Relaxed structures: Cd8S6SeTe

One point defect at a time was put into Cd8S6SeTe: Cd vacancy (site 5 of 8); Cd vacancy (site 7 of 8). The perfect cell has 48 atoms. Its lattice was held, and the atoms relaxed.

A neutral Cd vacancy (site 5 of 8) in Cd8S6SeTe (R3m), 48-atom cell, relaxed in r2SCAN:
47
Lattice="0 -7.3361 0 -6.3532 -3.668 0 0 2.4454 -27.714" pbc="T T T"
Cd -4.236 -4.89 -27.46
Cd 0 -4.892 -27.46
Cd -2.117 -1.222 -27.46
Se -4.236 -4.891 -24.856
Se 0 -4.892 -24.856
Se -2.118 -1.223 -24.856
Cd -2.118 -6.114 -23.834
Cd -4.235 -2.446 -23.834
Cd 0 -2.446 -23.835
S -2.118 -6.115 -21.326
S -4.235 -2.447 -21.326
S 0 -2.447 -21.327
Cd -4.236 -7.337 -20.466
Cd -2.118 -3.669 -20.466
Cd 0 -0.002 -20.467
S -4.235 -7.338 -17.955
S -2.118 -3.67 -17.955
S 0 -0.001 -17.955
Cd -4.244 -4.898 -17.077
Cd 0 -4.883 -17.077
Cd -2.109 -1.229 -17.077
S -4.222 -4.883 -14.583
S 0 -4.907 -14.583
S -2.131 -1.215 -14.583
Cd -2.118 -6.114 -13.899
Cd -4.235 -2.446 -13.899
S 0 -2.444 -11.463
S -2.118 -6.112 -11.314
S -4.236 -2.444 -11.314
Cd -4.295 -7.3 -10.672
Cd -2.058 -3.632 -10.672
Cd 0 -0.067 -10.672
S -4.238 -7.333 -8.045
S -2.115 -3.665 -8.045
S 0 -0.001 -8.045
Cd -4.234 -4.889 -7.332
Cd 0 -4.89 -7.332
Cd -2.119 -1.221 -7.332
S -4.234 -4.889 -4.715
S 0 -4.89 -4.714
S -2.119 -1.221 -4.715
Cd -2.118 -6.112 -3.98
Cd -4.236 -2.444 -3.98
Cd 0 -2.444 -3.985
Te -2.118 -6.114 -1.079
Te -4.236 -2.446 -1.079
Te 0 -2.446 -1.083

A neutral Cd vacancy (site 5 of 8) in Cd8S6SeTe (R3m), 48-atom cell, relaxed in PBEsol:
47
Lattice="0 -7.2638 0 -6.2906 -3.6319 0 0 2.4213 -27.499" pbc="T T T"
Cd -4.195 -4.842 -27.245
Cd 0 -4.844 -27.245
Cd -2.096 -1.21 -27.245
Se -4.194 -4.843 -24.662
Se 0 -4.844 -24.662
Se -2.097 -1.211 -24.662
Cd -2.097 -6.054 -23.64
Cd -4.194 -2.422 -23.64
Cd 0 -2.422 -23.64
S -2.097 -6.054 -21.152
S -4.194 -2.423 -21.152
S 0 -2.423 -21.152
Cd -4.194 -7.265 -20.298
Cd -2.097 -3.633 -20.298
Cd 0 -0.002 -20.298
S -4.194 -7.265 -17.806
S -2.096 -3.633 -17.806
S 0 -0.002 -17.806
Cd -4.199 -4.847 -16.933
Cd 0 -4.839 -16.933
Cd -2.092 -1.215 -16.933
S -4.2 -4.847 -14.457
S 0 -4.835 -14.458
S -2.09 -1.215 -14.457
Cd -2.097 -6.053 -13.802
Cd -4.194 -2.421 -13.802
S 0 -2.419 -11.432
S -2.097 -6.052 -11.235
S -4.194 -2.42 -11.235
Cd -4.261 -7.223 -10.598
Cd -2.029 -3.591 -10.598
Cd 0 -0.077 -10.597
S -4.198 -7.26 -7.998
S -2.093 -3.628 -7.998
S 0 -0.003 -7.997
Cd -4.191 -4.84 -7.277
Cd 0 -4.843 -7.277
Cd -2.099 -1.208 -7.277
S -4.192 -4.84 -4.684
S 0 -4.843 -4.684
S -2.098 -1.209 -4.684
Cd 0 -2.42 -3.95
Cd -2.097 -6.052 -3.944
Cd -4.194 -2.42 -3.944
Te -2.097 -6.053 -1.076
Te -4.194 -2.422 -1.076
Te 0 -2.422 -1.081

A neutral Cd vacancy (site 7 of 8) in Cd8S6SeTe (R3m), 48-atom cell, relaxed in r2SCAN:
47
Lattice="0 -7.3361 0 -6.3532 -3.668 0 0 2.4454 -27.714" pbc="T T T"
Cd -6.351 -8.56 -27.477
Cd -4.235 -4.889 -27.477
Cd -2.12 -1.224 -27.477
Se -4.235 -4.891 -24.862
Se 0 -4.891 -24.862
Se -2.118 -1.223 -24.862
Cd -2.118 -6.114 -23.866
Cd -4.235 -2.446 -23.866
Cd 0 -2.446 -23.866
S -2.118 -6.114 -21.345
S -4.235 -2.446 -21.345
S 0 -2.446 -21.345
Cd -4.235 -7.337 -20.519
Cd -2.118 -3.669 -20.519
Cd 0 -0.001 -20.519
S -4.235 -7.336 -17.994
S -2.118 -3.669 -17.994
S 0 -0.001 -17.994
Cd -4.235 -4.891 -17.167
Cd 0 -4.891 -17.168
Cd -2.118 -1.223 -17.168
S -4.235 -4.891 -14.642
S 0 -4.891 -14.644
S -2.118 -1.223 -14.644
Cd -2.117 -6.114 -13.816
Cd -4.235 -2.445 -13.816
Cd 0 -2.446 -13.816
S -2.115 -6.114 -11.293
S -4.235 -2.442 -11.293
S -0.002 -2.446 -11.293
Cd -4.235 -7.323 -10.439
Cd -6.343 -3.674 -10.439
Cd -2.128 -3.674 -10.439
S -4.235 -7.333 -7.936
S -6.351 -3.668 -7.936
S -2.12 -3.668 -7.936
Cd 0 -4.89 -7.331
Cd -2.118 -1.222 -7.331
S -4.235 -4.89 -4.819
S 0 -4.89 -4.681
S -2.118 -1.222 -4.681
Cd -6.294 -6.079 -4.151
Cd -2.177 -6.079 -4.151
Cd -4.235 -2.513 -4.151
Te -2.117 -6.114 -1.11
Te -4.235 -2.444 -1.111
Te -0.001 -2.446 -1.11

A neutral Cd vacancy (site 7 of 8) in Cd8S6SeTe (R3m), 48-atom cell, relaxed in PBEsol:
47
Lattice="0 -7.2638 0 -6.2906 -3.6319 0 0 2.4213 -27.499" pbc="T T T"
Cd -4.194 -4.843 -27.273
Cd -0.001 -4.842 -27.274
Cd -2.096 -1.21 -27.274
Se -4.194 -4.844 -24.679
Se 0 -4.843 -24.68
Se -2.096 -1.211 -24.68
Cd -2.097 -6.054 -23.681
Cd -4.194 -2.422 -23.683
Cd 0 -2.422 -23.681
S -2.097 -6.054 -21.181
S -4.194 -2.422 -21.182
S 0 -2.423 -21.181
Cd -4.194 -7.265 -20.359
Cd -2.097 -3.633 -20.359
Cd 0 -0.001 -20.359
S -4.194 -7.265 -17.853
S -2.097 -3.633 -17.853
S 0 -0.001 -17.853
Cd -4.194 -4.844 -17.03
Cd 0 -4.844 -17.031
Cd -2.097 -1.212 -17.031
S -4.194 -4.843 -14.524
S 0 -4.843 -14.525
S -2.097 -1.211 -14.525
Cd -2.097 -6.054 -13.701
Cd -4.194 -2.422 -13.701
Cd 0 -2.422 -13.701
S -2.096 -6.053 -11.197
S -4.194 -2.421 -11.197
S 0 -2.421 -11.197
Cd -4.194 -7.257 -10.346
Cd -6.285 -3.635 -10.345
Cd -2.102 -3.635 -10.345
S -4.194 -7.241 -7.863
S -6.272 -3.641 -7.863
S -2.116 -3.641 -7.863
Cd 0 -4.841 -7.273
Cd -2.097 -1.209 -7.273
S -4.194 -4.84 -4.841
S 0 -4.84 -4.647
S -2.097 -1.209 -4.647
Cd -6.224 -6.012 -4.105
Cd -2.164 -6.012 -4.105
Cd -4.194 -2.496 -4.105
Te -6.289 -6.052 -1.122
Te -2.098 -6.052 -1.122
Te -4.194 -2.423 -1.122
